BaYAg4 (F-43m)

This crystal was built from BaLaPt4 (F-43m) by replacing La by Y, then replacing Pt by Ag.

The geometry is from r2SCAN (VASP, 520 eV cutoff) under symmetry constraints. Values from PBEsol (VASP), the machine-learned potential PET-OMAD-S and r2SCAN-L (VASP) follow a separate relaxation.

Computing times, on virtual CPUs of a shared Intel Xeon server
Method | k-points | One run
r2SCAN (VASP) | 9×9×9 | not given
PBEsol (VASP) | 9×9×9 | not given
MS2 (GPAW) | 9×9×9 | 5.6 min on 8 CPUs
r2SCAN-L (VASP) | 9×9×9 | not given
PET-OMAD-S | n/a | under 1 s on 1 CPU
One run is the wall time to compute the 6-atom cell from scratch, at fixed geometry with those k-points, plus any analysis of its bands, orbitals and charges, which differs between methods.

Optical values are for the mean permittivity over polarisations, from direct transitions, broadened by 0.1 eV or more, and lack excitons, local fields and phonons. They have a k-mesh of their own (14×14×14), which can leave them a few per cent off. Free electrons have Gaussian fillings of 0.2 eV here, and an assumed damping of 0.1 eV. In tests on known metals, the reflectance of orange or red light was typically 5 points off, but up to 30 in coloured ones such as copper and gold. In tests on known crystals, the index and extinction at 193 nm were typically 0.1 off, and at times 0.6. r2SCAN-L is an orbital-free form of r2SCAN, which takes the density's Laplacian in place of the kinetic energy density. The density of states is a broadened average over interpolated bands, and can be 20% or more from the value at the Fermi level itself.

data_BaYAg4
_symmetry_space_group_name_H-M 'F-43m'
_symmetry_Int_Tables_number 216
_cell_length_a 8.277
_cell_length_b 8.277
_cell_length_c 8.277
_cell_angle_alpha 90
_cell_angle_beta 90
_cell_angle_gamma 90
loop_
_atom_site_label
_atom_site_fract_x
_atom_site_fract_y
_atom_site_fract_z
Ba1 0 0 0
Y1 0.25 0.25 0.25
Ag1 0.1236 0.1236 0.6236

Formation energy (eV/atom): r2SCAN gives −0.084, PBEsol gives −0.107, PET-OMAD-S gives −0.083, r2SCAN-L gives −0.066
Volume per atom (Å³): r2SCAN gives 23.63, PBEsol gives 22.46, PET-OMAD-S gives 22.55, r2SCAN-L gives 24.03
Reflectance at 589 nm (%): r2SCAN gives 58.8, PBEsol gives 58.8
Refractive index at 589 nm: r2SCAN gives 1.62, PBEsol gives 1.88
Extinction coefficient at 193 nm: r2SCAN gives 1.67, PBEsol gives 1.60
Bulk modulus (GPa): PET-OMAD-S gives 59
Density of states at E_F (states/eV per atom): r2SCAN gives 0.71, PBEsol gives 0.79, r2SCAN-L gives 0.78

It has no band gap in r2SCAN.

At 0 K, PET-OMAD-S finds no imaginary vibration in a supercell of 48 atoms.